Relaxed structures: Sb4SeSTe4

In Sb4SeSTe4, every Sb atom was replaced by Sc or Bi. Each began in the structure of Sb4SeSTe4, and the atoms and the lattice relaxed within its symmetry.

Sb4SeSTe4 (Pm), relaxed in HSE06+D3 (VASP):
{"group": "Pm", "cell": {"a": 7.204, "b": 4.153, "c": 10.387, "beta": 101.67}, "sites": [["S", "1a", 0.7581, 0, 0.3235], ["Sb", "1a", 0.4101, 0, 0.2175], ["Sb", "1a", 0.6138, 0, 0.8109], ["Sb", "1b", 0.1067, 0.5, 0.7923], ["Sb", "1b", 0.8727, 0.5, 0.1855], ["Se", "1a", 0.2304, 0, 0.657], ["Te", "1a", 0.9992, 0, 0.0016], ["Te", "1b", 0.2822, 0.5, 0.3765], ["Te", "1b", 0.4985, 0.5, 0.002], ["Te", "1b", 0.7282, 0.5, 0.6331]]}

Sc4SeSTe4 (Pm), relaxed in rev-vdW-DF2 (VASP):
{"group": "Pm", "cell": {"a": 6.931, "b": 4.022, "c": 10.079, "beta": 100.67}, "sites": [["S", "1a", 0.7509, 0, 0.3082], ["Sc", "1a", 0.3977, 0, 0.197], ["Sc", "1a", 0.6104, 0, 0.8052], ["Sc", "1b", 0.1172, 0.5, 0.8053], ["Sc", "1b", 0.8771, 0.5, 0.2022], ["Se", "1a", 0.2447, 0, 0.6787], ["Te", "1a", 0.0005, 0, 0.0035], ["Te", "1b", 0.2636, 0.5, 0.3556], ["Te", "1b", 0.5004, 0.5, 0.0002], ["Te", "1b", 0.7373, 0.5, 0.644]]}

Sc4SeSTe4 (Pm), relaxed in r2SCAN+D3(BJ) (VASP):
{"group": "Pm", "cell": {"a": 6.953, "b": 4.031, "c": 10.1, "beta": 100.52}, "sites": [["S", "1a", 0.7489, 0, 0.3057], ["Sc", "1a", 0.3968, 0, 0.1968], ["Sc", "1a", 0.6109, 0, 0.8055], ["Sc", "1b", 0.1185, 0.5, 0.8059], ["Sc", "1b", 0.8762, 0.5, 0.2013], ["Se", "1a", 0.2469, 0, 0.6816], ["Te", "1a", 0.0005, 0, 0.0032], ["Te", "1b", 0.2611, 0.5, 0.353], ["Te", "1b", 0.5004, 0.5, 0.0003], ["Te", "1b", 0.7398, 0.5, 0.6467]]}

Bi4SeSTe4 (Pm), relaxed in rev-vdW-DF2 (VASP):
{"group": "Pm", "cell": {"a": 7.449, "b": 4.317, "c": 10.405, "beta": 102.04}, "sites": [["Bi", "1a", 0.4043, 0, 0.2098], ["Bi", "1a", 0.6028, 0, 0.792], ["Bi", "1b", 0.1093, 0.5, 0.7982], ["Bi", "1b", 0.886, 0.5, 0.2071], ["S", "1a", 0.7667, 0, 0.3389], ["Se", "1a", 0.2254, 0, 0.6483], ["Te", "1a", 0, 0, 0.005], ["Te", "1b", 0.279, 0.5, 0.3819], ["Te", "1b", 0.5011, 0.5, 0], ["Te", "1b", 0.7253, 0.5, 0.6186]]}

Bi4SeSTe4 (Pm), relaxed in r2SCAN+D3(BJ) (VASP):
{"group": "Pm", "cell": {"a": 7.405, "b": 4.292, "c": 10.53, "beta": 101.61}, "sites": [["Bi", "1a", 0.4023, 0, 0.2068], ["Bi", "1a", 0.6048, 0, 0.7959], ["Bi", "1b", 0.1116, 0.5, 0.8012], ["Bi", "1b", 0.8841, 0.5, 0.2032], ["S", "1a", 0.7624, 0, 0.331], ["Se", "1a", 0.2304, 0, 0.6565], ["Te", "1a", 0.9999, 0, 0.0045], ["Te", "1b", 0.2749, 0.5, 0.3743], ["Te", "1b", 0.5009, 0.5, 0.0002], ["Te", "1b", 0.7288, 0.5, 0.6265]]}
